Relaxed structures: In5Ga3Te2Se6

One point defect at a time was put into In5Ga3Te2Se6: In-on-Se antisite (site 5 of 6); Ga-on-In antisite (site 5 of 5). The perfect cell has 48 atoms. Its lattice was held, and the atoms relaxed.

In5Ga3Te2Se6 (P3m1), relaxed in r2SCAN+D3(BJ):
{"group": "P3m1", "cell": {"a": 3.998, "c": 33.613}, "sites": [["Ga", "1a", 0, 0, 0.285], ["Ga", "1a", 0, 0, 0.7905], ["Ga", "1c", "2/3", "1/3", 0.0439], ["In", "1a", 0, 0, 0.2075], ["In", "1a", 0, 0, 0.7127], ["In", "1c", "2/3", "1/3", 0.4608], ["In", "1c", "2/3", "1/3", 0.5436], ["In", "1c", "2/3", "1/3", 0.9664], ["Se", "1b", "1/3", "2/3", 0.0752], ["Se", "1b", "1/3", "2/3", 0.4227], ["Se", "1b", "1/3", "2/3", 0.5815], ["Se", "1c", "2/3", "1/3", 0.1696], ["Se", "1c", "2/3", "1/3", 0.6748], ["Se", "1c", "2/3", "1/3", 0.8219], ["Te", "1b", "1/3", "2/3", 0.9204], ["Te", "1c", "2/3", "1/3", 0.3234]]}

In5Ga3Te2Se6 (P3m1), relaxed in rVV10:
{"group": "P3m1", "cell": {"a": 4.098, "c": 33.24}, "sites": [["Ga", "1a", 0, 0, 0.208], ["Ga", "1a", 0, 0, 0.714], ["Ga", "1c", "2/3", "1/3", 0.955], ["In", "1a", 0, 0, 0.2883], ["In", "1a", 0, 0, 0.7941], ["In", "1c", "2/3", "1/3", 0.035], ["In", "1c", "2/3", "1/3", 0.4549], ["In", "1c", "2/3", "1/3", 0.5402], ["Se", "1b", "1/3", "2/3", 0.4161], ["Se", "1b", "1/3", "2/3", 0.5793], ["Se", "1b", "1/3", "2/3", 0.9227], ["Se", "1c", "2/3", "1/3", 0.1757], ["Se", "1c", "2/3", "1/3", 0.3271], ["Se", "1c", "2/3", "1/3", 0.8328], ["Te", "1b", "1/3", "2/3", 0.082], ["Te", "1c", "2/3", "1/3", 0.6747]]}

A neutral In-on-Se antisite (site 5 of 6) in In5Ga3Te2Se6 (P3m1), 48-atom cell, spin-polarized, relaxed in r2SCAN+D3(BJ):
{"group": "P31m", "cell": {"a": 6.924, "c": 33.613}, "sites": [["Ga", "1a", 0, 0, 0.9588], ["Ga", "2b", "1/3", "2/3", 0.9603], ["Ga", "3c", 0, 0.3332, 0.7162], ["Ga", "3c", 0, 0.3577, 0.205], ["In", "1a", 0, 0, 0.036], ["In", "1a", 0, 0, 0.1774], ["In", "1a", 0, 0, 0.4548], ["In", "1a", 0, 0, 0.5377], ["In", "2b", "1/3", "2/3", 0.0383], ["In", "2b", "1/3", "2/3", 0.4546], ["In", "2b", "1/3", "2/3", 0.5376], ["In", "3c", 0, 0.3332, 0.7939], ["In", "3c", 0, 0.3406, 0.2834], ["Se", "1a", 0, 0, 0.3191], ["Se", "1a", 0, 0, 0.8321], ["Se", "2b", "1/3", "2/3", 0.1738], ["Se", "2b", "1/3", "2/3", 0.323], ["Se", "2b", "1/3", "2/3", 0.832], ["Se", "3c", 0, 0.6648, 0.9285], ["Se", "3c", 0, 0.6665, 0.576], ["Se", "3c", 0, 0.6671, 0.4168], ["Te", "1a", 0, 0, 0.6778], ["Te", "2b", "1/3", "2/3", 0.6779], ["Te", "3c", 0, 0.6719, 0.0839]]}

A neutral In-on-Se antisite (site 5 of 6) in In5Ga3Te2Se6 (P3m1), 48-atom cell, spin-polarized, relaxed in rVV10:
{"group": "P31m", "cell": {"a": 7.099, "c": 33.24}, "sites": [["Ga", "1a", 0, 0, 0.0444], ["Ga", "2b", "1/3", "2/3", 0.0424], ["Ga", "3c", 0, 0.6517, 0.7949], ["Ga", "3c", 0, 0.6669, 0.2854], ["In", "1a", 0, 0, 0.4604], ["In", "1a", 0, 0, 0.5458], ["In", "1a", 0, 0, 0.8294], ["In", "1a", 0, 0, 0.9648], ["In", "2b", "1/3", "2/3", 0.4605], ["In", "2b", "1/3", "2/3", 0.5459], ["In", "2b", "1/3", "2/3", 0.9617], ["In", "3c", 0, 0.6636, 0.7137], ["In", "3c", 0, 0.6668, 0.2053], ["Se", "1a", 0, 0, 0.1662], ["Se", "1a", 0, 0, 0.6755], ["Se", "2b", "1/3", "2/3", 0.1664], ["Se", "2b", "1/3", "2/3", 0.6737], ["Se", "2b", "1/3", "2/3", 0.8259], ["Se", "3c", 0, 0.3331, 0.5846], ["Se", "3c", 0, 0.3334, 0.4211], ["Se", "3c", 0, 0.3353, 0.0754], ["Te", "1a", 0, 0, 0.3248], ["Te", "2b", "1/3", "2/3", 0.3247], ["Te", "3c", 0, 0.3267, 0.915]]}

A neutral Ga-on-In antisite (site 5 of 5) in In5Ga3Te2Se6 (P3m1), 48-atom cell, relaxed in r2SCAN+D3(BJ):
{"group": "P31m", "cell": {"a": 6.924, "c": 33.613}, "sites": [["Ga", "1a", 0, 0, 0.4554], ["Ga", "1a", 0, 0, 0.9563], ["Ga", "2b", "1/3", "2/3", 0.9563], ["Ga", "3c", 0, 0.3335, 0.7143], ["Ga", "3c", 0, 0.334, 0.2103], ["In", "1a", 0, 0, 0.0338], ["In", "1a", 0, 0, 0.5341], ["In", "2b", "1/3", "2/3", 0.0338], ["In", "2b", "1/3", "2/3", 0.4565], ["In", "2b", "1/3", "2/3", 0.539], ["In", "3c", 0, 0.3336, 0.7919], ["In", "3c", 0, 0.3341, 0.2882], ["Se", "1a", 0, 0, 0.1791], ["Se", "1a", 0, 0, 0.3257], ["Se", "1a", 0, 0, 0.8297], ["Se", "2b", "1/3", "2/3", 0.1788], ["Se", "2b", "1/3", "2/3", 0.3263], ["Se", "2b", "1/3", "2/3", 0.8299], ["Se", "3c", 0, 0.6667, 0.9249], ["Se", "3c", 0, 0.6736, 0.5754], ["Se", "3c", 0, 0.6851, 0.4208], ["Te", "1a", 0, 0, 0.676], ["Te", "2b", "1/3", "2/3", 0.6758], ["Te", "3c", 0, 0.6667, 0.0799]]}

A neutral Ga-on-In antisite (site 5 of 5) in In5Ga3Te2Se6 (P3m1), 48-atom cell, relaxed in rVV10:
{"group": "P31m", "cell": {"a": 7.099, "c": 33.24}, "sites": [["Ga", "1a", 0, 0, 0.045], ["Ga", "1a", 0, 0, 0.5457], ["Ga", "2b", "1/3", "2/3", 0.0449], ["Ga", "3c", 0, 0.6659, 0.791], ["Ga", "3c", 0, 0.6667, 0.2868], ["In", "1a", 0, 0, 0.4647], ["In", "1a", 0, 0, 0.9649], ["In", "2b", "1/3", "2/3", 0.4599], ["In", "2b", "1/3", "2/3", 0.545], ["In", "2b", "1/3", "2/3", 0.9648], ["In", "3c", 0, 0.6657, 0.7106], ["In", "3c", 0, 0.6665, 0.2067], ["Se", "1a", 0, 0, 0.168], ["Se", "1a", 0, 0, 0.6723], ["Se", "1a", 0, 0, 0.8231], ["Se", "2b", "1/3", "2/3", 0.1679], ["Se", "2b", "1/3", "2/3", 0.6715], ["Se", "2b", "1/3", "2/3", 0.8235], ["Se", "3c", 0, 0.3148, 0.5815], ["Se", "3c", 0, 0.327, 0.4224], ["Se", "3c", 0, 0.3334, 0.0773], ["Te", "1a", 0, 0, 0.3261], ["Te", "2b", "1/3", "2/3", 0.3262], ["Te", "3c", 0, 0.3332, 0.9179]]}
